Relaxed structures: YAs

In YAs, every Y atom was replaced by Sc or La. Each began in the structure of YAs, and the atoms and the lattice relaxed within its symmetry.

YAs (Fm-3m), relaxed in BLYP (Quantum ESPRESSO):
{"group": "Fm-3m", "cell": {"a": 5.917}, "sites": [["As", "4b", 0, 0, 0.5], ["Y", "4a", 0, 0, 0]]}

ScAs (Fm-3m), relaxed in BLYP (Quantum ESPRESSO):
{"group": "Fm-3m", "cell": {"a": 5.568}, "sites": [["As", "4b", 0, 0, 0.5], ["Sc", "4a", 0, 0, 0]]}

LaAs (Fm-3m), relaxed in BLYP (Quantum ESPRESSO):
{"group": "Fm-3m", "cell": {"a": 6.305}, "sites": [["As", "4b", 0, 0, 0.5], ["La", "4a", 0, 0, 0]]}

ScAs (Fm-3m), held on the lattice of YAs, relaxed in PBEsol (VASP):
{"group": "Fm-3m", "cell": {"a": 5.751}, "sites": [["As", "4b", 0, 0, 0.5], ["Sc", "4a", 0, 0, 0]]}

ScAs (Fm-3m), held on the lattice of YAs, relaxed in BLYP (Quantum ESPRESSO):
{"group": "Fm-3m", "cell": {"a": 5.917}, "sites": [["As", "4b", 0, 0, 0.5], ["Sc", "4a", 0, 0, 0]]}

ScAs (Fm-3m), held on the lattice of YAs, relaxed in r2SCAN (VASP):
{"group": "Fm-3m", "cell": {"a": 5.825}, "sites": [["As", "4b", 0, 0, 0.5], ["Sc", "4a", 0, 0, 0]]}

ScAs (Fm-3m), held on the lattice of YAs, relaxed in PBE (CP2K):
{"group": "Fm-3m", "cell": {"a": 5.834}, "sites": [["As", "4b", 0, 0, 0.5], ["Sc", "4a", 0, 0, 0]]}
